Relaxed structures: Y3Sc2InN6

In Y3Sc2InN6, one Y atom in 9 (site 3 of 3) was replaced by Mg, Sr or Hf. All runs used one cell of 36 atoms, in which the atoms and the lattice relaxed.

Y3Sc2InN6 (P3m1), relaxed in r2SCAN:
{"group": "P3m1", "cell": {"a": 3.354, "c": 16.262}, "sites": [["In", "1c", "2/3", "1/3", 0.8359], ["N", "1a", 0, 0, 0.2489], ["N", "1a", 0, 0, 0.7545], ["N", "1b", "1/3", "2/3", 0.425], ["N", "1b", "1/3", "2/3", 0.9193], ["N", "1c", "2/3", "1/3", 0.073], ["N", "1c", "2/3", "1/3", 0.5819], ["Sc", "1a", 0, 0, 0.5027], ["Sc", "1a", 0, 0, 0.9933], ["Y", "1b", "1/3", "2/3", 0.1599], ["Y", "1b", "1/3", "2/3", 0.6692], ["Y", "1c", "2/3", "1/3", 0.3364]]}

Y3Sc2InN6 (P3m1), relaxed in PBEsol:
{"group": "P3m1", "cell": {"a": 3.334, "c": 16.136}, "sites": [["In", "1c", "2/3", "1/3", 0.8358], ["N", "1a", 0, 0, 0.249], ["N", "1a", 0, 0, 0.754], ["N", "1b", "1/3", "2/3", 0.4251], ["N", "1b", "1/3", "2/3", 0.9201], ["N", "1c", "2/3", "1/3", 0.0731], ["N", "1c", "2/3", "1/3", 0.5818], ["Sc", "1a", 0, 0, 0.5026], ["Sc", "1a", 0, 0, 0.9933], ["Y", "1b", "1/3", "2/3", 0.1598], ["Y", "1b", "1/3", "2/3", 0.669], ["Y", "1c", "2/3", "1/3", 0.3364]]}

Mg substituting for Y (site 3 of 3) in Y3Sc2InN6 (P3m1), 1 in 9, relaxed in r2SCAN:
{"group": "P31m", "cell": {"a": 5.779, "c": 16.21}, "sites": [["In", "3c", 0, 0.6707, 0.1673], ["Mg", "1a", 0, 0, 0.3329], ["N", "1a", 0, 0, 0.0799], ["N", "1a", 0, 0, 0.574], ["N", "2b", "1/3", "2/3", 0.0812], ["N", "2b", "1/3", "2/3", 0.5754], ["N", "3c", 0, 0.326, 0.2466], ["N", "3c", 0, 0.3332, 0.751], ["N", "3c", 0, 0.6649, 0.419], ["N", "3c", 0, 0.6663, 0.9272], ["Sc", "3c", 0, 0.3305, 0.4933], ["Sc", "3c", 0, 0.3339, 0.008], ["Y", "1a", 0, 0, 0.8398], ["Y", "2b", "1/3", "2/3", 0.3296], ["Y", "2b", "1/3", "2/3", 0.8398], ["Y", "3c", 0, 0.6662, 0.6614]]}

Mg substituting for Y (site 3 of 3) in Y3Sc2InN6 (P3m1), 1 in 9, relaxed in PBEsol:
{"group": "P31m", "cell": {"a": 5.745, "c": 16.094}, "sites": [["In", "3c", 0, 0.6704, 0.1671], ["Mg", "1a", 0, 0, 0.3337], ["N", "1a", 0, 0, 0.079], ["N", "1a", 0, 0, 0.574], ["N", "2b", "1/3", "2/3", 0.0804], ["N", "2b", "1/3", "2/3", 0.5755], ["N", "3c", 0, 0.326, 0.247], ["N", "3c", 0, 0.3332, 0.751], ["N", "3c", 0, 0.6635, 0.4194], ["N", "3c", 0, 0.6664, 0.9271], ["Sc", "3c", 0, 0.3311, 0.4936], ["Sc", "3c", 0, 0.3339, 0.0077], ["Y", "1a", 0, 0, 0.8397], ["Y", "2b", "1/3", "2/3", 0.3296], ["Y", "2b", "1/3", "2/3", 0.8397], ["Y", "3c", 0, 0.6663, 0.6614]]}

Sr substituting for Y (site 3 of 3) in Y3Sc2InN6 (P3m1), 1 in 9, relaxed in r2SCAN:
{"group": "P31m", "cell": {"a": 5.834, "c": 16.331}, "sites": [["In", "3c", 0, 0.6676, 0.1637], ["N", "1a", 0, 0, 0.08], ["N", "1a", 0, 0, 0.5769], ["N", "2b", "1/3", "2/3", 0.0762], ["N", "2b", "1/3", "2/3", 0.5787], ["N", "3c", 0, 0.3333, 0.752], ["N", "3c", 0, 0.3488, 0.2408], ["N", "3c", 0, 0.6483, 0.4233], ["N", "3c", 0, 0.667, 0.9258], ["Sc", "3c", 0, 0.3351, 0.0064], ["Sc", "3c", 0, 0.3351, 0.498], ["Sr", "1a", 0, 0, 0.329], ["Y", "1a", 0, 0, 0.8404], ["Y", "2b", "1/3", "2/3", 0.3313], ["Y", "2b", "1/3", "2/3", 0.8401], ["Y", "3c", 0, 0.6667, 0.6639]]}

Sr substituting for Y (site 3 of 3) in Y3Sc2InN6 (P3m1), 1 in 9, relaxed in PBEsol:
{"group": "P31m", "cell": {"a": 5.798, "c": 16.201}, "sites": [["In", "3c", 0, 0.6677, 0.1637], ["N", "1a", 0, 0, 0.0791], ["N", "1a", 0, 0, 0.5767], ["N", "2b", "1/3", "2/3", 0.0755], ["N", "2b", "1/3", "2/3", 0.5786], ["N", "3c", 0, 0.3333, 0.7519], ["N", "3c", 0, 0.3485, 0.2414], ["N", "3c", 0, 0.6486, 0.4235], ["N", "3c", 0, 0.667, 0.9257], ["Sc", "3c", 0, 0.3346, 0.4982], ["Sc", "3c", 0, 0.3349, 0.0063], ["Sr", "1a", 0, 0, 0.3289], ["Y", "1a", 0, 0, 0.8403], ["Y", "2b", "1/3", "2/3", 0.3316], ["Y", "2b", "1/3", "2/3", 0.8401], ["Y", "3c", 0, 0.6666, 0.6639]]}

Hf substituting for Y (site 3 of 3) in Y3Sc2InN6 (P3m1), 1 in 9, relaxed in r2SCAN:
{"group": "P31m", "cell": {"a": 5.781, "c": 16.213}, "sites": [["Hf", "1a", 0, 0, 0.3367], ["In", "3c", 0, 0.6705, 0.1641], ["N", "1a", 0, 0, 0.0821], ["N", "1a", 0, 0, 0.5727], ["N", "2b", "1/3", "2/3", 0.0853], ["N", "2b", "1/3", "2/3", 0.5709], ["N", "3c", 0, 0.3164, 0.2506], ["N", "3c", 0, 0.3332, 0.7508], ["N", "3c", 0, 0.6664, 0.9292], ["N", "3c", 0, 0.6856, 0.4127], ["Sc", "3c", 0, 0.3306, 0.4975], ["Sc", "3c", 0, 0.3326, 0.0056], ["Y", "1a", 0, 0, 0.8386], ["Y", "2b", "1/3", "2/3", 0.3296], ["Y", "2b", "1/3", "2/3", 0.8388], ["Y", "3c", 0, 0.6665, 0.663]]}

Hf substituting for Y (site 3 of 3) in Y3Sc2InN6 (P3m1), 1 in 9, relaxed in PBEsol:
{"group": "P31m", "cell": {"a": 5.745, "c": 16.096}, "sites": [["Hf", "1a", 0, 0, 0.3371], ["In", "3c", 0, 0.67, 0.1641], ["N", "1a", 0, 0, 0.0814], ["N", "1a", 0, 0, 0.5727], ["N", "2b", "1/3", "2/3", 0.0845], ["N", "2b", "1/3", "2/3", 0.571], ["N", "3c", 0, 0.3167, 0.2511], ["N", "3c", 0, 0.3332, 0.7507], ["N", "3c", 0, 0.6665, 0.929], ["N", "3c", 0, 0.6845, 0.4133], ["Sc", "3c", 0, 0.3313, 0.4976], ["Sc", "3c", 0, 0.3326, 0.0055], ["Y", "1a", 0, 0, 0.8386], ["Y", "2b", "1/3", "2/3", 0.3298], ["Y", "2b", "1/3", "2/3", 0.8387], ["Y", "3c", 0, 0.6667, 0.6629]]}
